Relaxed structures: NbWMo

Biaxial strain was applied to NbWMo in the (0001) plane. Positive strain is tensile. The atoms and the rest of the lattice relaxed, so that the only stress is the imposed one.

NbWMo (P3m1), relaxed in SCAN (VASP):
{"group": "P3m1", "cell": {"a": 4.508, "c": 2.772}, "sites": [["Mo", "1c", "2/3", "1/3", 0.3278], ["Nb", "1a", 0, 0, 0.6633], ["W", "1b", "1/3", "2/3", 0.0089]]}

NbWMo (P3m1), -1% biaxial strain in the (0001) plane, relaxed in PBEsol (Quantum ESPRESSO):
{"group": "P3m1", "cell": {"a": 4.439, "c": 2.792}, "sites": [["Mo", "1c", "2/3", "1/3", 0.3319], ["Nb", "1a", 0, 0, 0.6619], ["W", "1b", "1/3", "2/3", 0.0062]]}

NbWMo (P3m1), -1% biaxial strain in the (0001) plane, relaxed in SCAN (VASP):
{"group": "P3m1", "cell": {"a": 4.463, "c": 2.808}, "sites": [["Mo", "1c", "2/3", "1/3", 0.3283], ["Nb", "1a", 0, 0, 0.6632], ["W", "1b", "1/3", "2/3", 0.0084]]}

NbWMo (P3m1), -2% biaxial strain in the (0001) plane, relaxed in PBEsol (Quantum ESPRESSO):
{"group": "P3m1", "cell": {"a": 4.394, "c": 2.828}, "sites": [["Mo", "1c", "2/3", "1/3", 0.332], ["Nb", "1a", 0, 0, 0.6621], ["W", "1b", "1/3", "2/3", 0.0059]]}

NbWMo (P3m1), -2% biaxial strain in the (0001) plane, relaxed in SCAN (VASP):
{"group": "P3m1", "cell": {"a": 4.418, "c": 2.85}, "sites": [["Mo", "1c", "2/3", "1/3", 0.3283], ["Nb", "1a", 0, 0, 0.6634], ["W", "1b", "1/3", "2/3", 0.0083]]}

NbWMo (P3m1), -3% biaxial strain in the (0001) plane, relaxed in PBEsol (Quantum ESPRESSO):
{"group": "P3m1", "cell": {"a": 4.349, "c": 2.866}, "sites": [["Mo", "1c", "2/3", "1/3", 0.332], ["Nb", "1a", 0, 0, 0.6622], ["W", "1b", "1/3", "2/3", 0.0058]]}

NbWMo (P3m1), -3% biaxial strain in the (0001) plane, relaxed in SCAN (VASP):
{"group": "P3m1", "cell": {"a": 4.373, "c": 2.893}, "sites": [["Mo", "1c", "2/3", "1/3", 0.328], ["Nb", "1a", 0, 0, 0.6642], ["W", "1b", "1/3", "2/3", 0.0078]]}

NbWMo (P3m1), -3% biaxial strain in the (0001) plane, other dimensions held, relaxed in PBEsol (Quantum ESPRESSO):
{"group": "P3m1", "cell": {"a": 4.349, "c": 2.761}, "sites": [["Mo", "1c", "2/3", "1/3", 0.3332], ["Nb", "1a", 0, 0, 0.6619], ["W", "1b", "1/3", "2/3", 0.0049]]}

NbWMo (P3m1), -3% biaxial strain in the (0001) plane, other dimensions held, relaxed in SCAN (VASP):
{"group": "P3m1", "cell": {"a": 4.373, "c": 2.772}, "sites": [["Mo", "1c", "2/3", "1/3", 0.3301], ["Nb", "1a", 0, 0, 0.6635], ["W", "1b", "1/3", "2/3", 0.0064]]}
